Relaxed structures: Sn3SiO8

Biaxial strain was applied to Sn3SiO8 in the (010) plane. Positive strain is tensile. Indices refer to the conventional cell of the ordered crystal (Pmmm). On the tetragonal axes of the simpler crystal in which Si and Sn aren't told apart, (010) is of the type {110}. The atoms and the rest of the lattice relaxed, so that the only stress is the imposed one.

Sn3SiO8 (Pmmm), -2% biaxial strain in the (010) plane, relaxed in PBE:
{"group": "Pmmm", "cell": {"a": 3.054, "b": 6.569, "c": 6.64}, "sites": [["O", "2o", 0.5, 0.1749, 0], ["O", "2p", 0.5, 0.3024, 0.5], ["O", "2q", 0, 0, 0.282], ["O", "2r", 0, 0.5, 0.1968], ["Si", "1a", 0, 0, 0], ["Sn", "1d", 0.5, 0, 0.5], ["Sn", "1f", 0.5, 0.5, 0], ["Sn", "1g", 0, 0.5, 0.5]]}

Sn3SiO8 (Pmmm), -1% biaxial strain in the (010) plane, relaxed in PBE:
{"group": "Pmmm", "cell": {"a": 3.086, "b": 6.612, "c": 6.636}, "sites": [["O", "2m", 0, 0.2824, 0], ["O", "2n", 0, 0.196, 0.5], ["O", "2s", 0.5, 0, 0.1746], ["O", "2t", 0.5, 0.5, 0.3028], ["Si", "1a", 0, 0, 0], ["Sn", "1d", 0.5, 0, 0.5], ["Sn", "1f", 0.5, 0.5, 0], ["Sn", "1g", 0, 0.5, 0.5]]}

Sn3SiO8 (Pmmm), +1% biaxial strain in the (010) plane, relaxed in PBE:
{"group": "Pmmm", "cell": {"a": 3.148, "b": 6.557, "c": 6.771}, "sites": [["O", "2m", 0, 0.2831, 0], ["O", "2n", 0, 0.1943, 0.5], ["O", "2s", 0.5, 0, 0.174], ["O", "2t", 0.5, 0.5, 0.3036], ["Si", "1a", 0, 0, 0], ["Sn", "1d", 0.5, 0, 0.5], ["Sn", "1f", 0.5, 0.5, 0], ["Sn", "1g", 0, 0.5, 0.5]]}

Sn3SiO8 (Pmmm), +2% biaxial strain in the (010) plane, relaxed in PBE:
{"group": "Pmmm", "cell": {"a": 3.179, "b": 6.531, "c": 6.838}, "sites": [["O", "2m", 0, 0.2834, 0], ["O", "2n", 0, 0.1935, 0.5], ["O", "2s", 0.5, 0, 0.1737], ["O", "2t", 0.5, 0.5, 0.304], ["Si", "1a", 0, 0, 0], ["Sn", "1d", 0.5, 0, 0.5], ["Sn", "1f", 0.5, 0.5, 0], ["Sn", "1g", 0, 0.5, 0.5]]}

Sn3SiO8 (Pmmm), +2% biaxial strain in the (010) plane, other dimensions held, relaxed in PBE:
{"group": "Pmmm", "cell": {"a": 3.179, "b": 6.584, "c": 6.838}, "sites": [["O", "2m", 0, 0.2836, 0], ["O", "2n", 0, 0.1937, 0.5], ["O", "2s", 0.5, 0, 0.1734], ["O", "2t", 0.5, 0.5, 0.3042], ["Si", "1a", 0, 0, 0], ["Sn", "1d", 0.5, 0, 0.5], ["Sn", "1f", 0.5, 0.5, 0], ["Sn", "1g", 0, 0.5, 0.5]]}
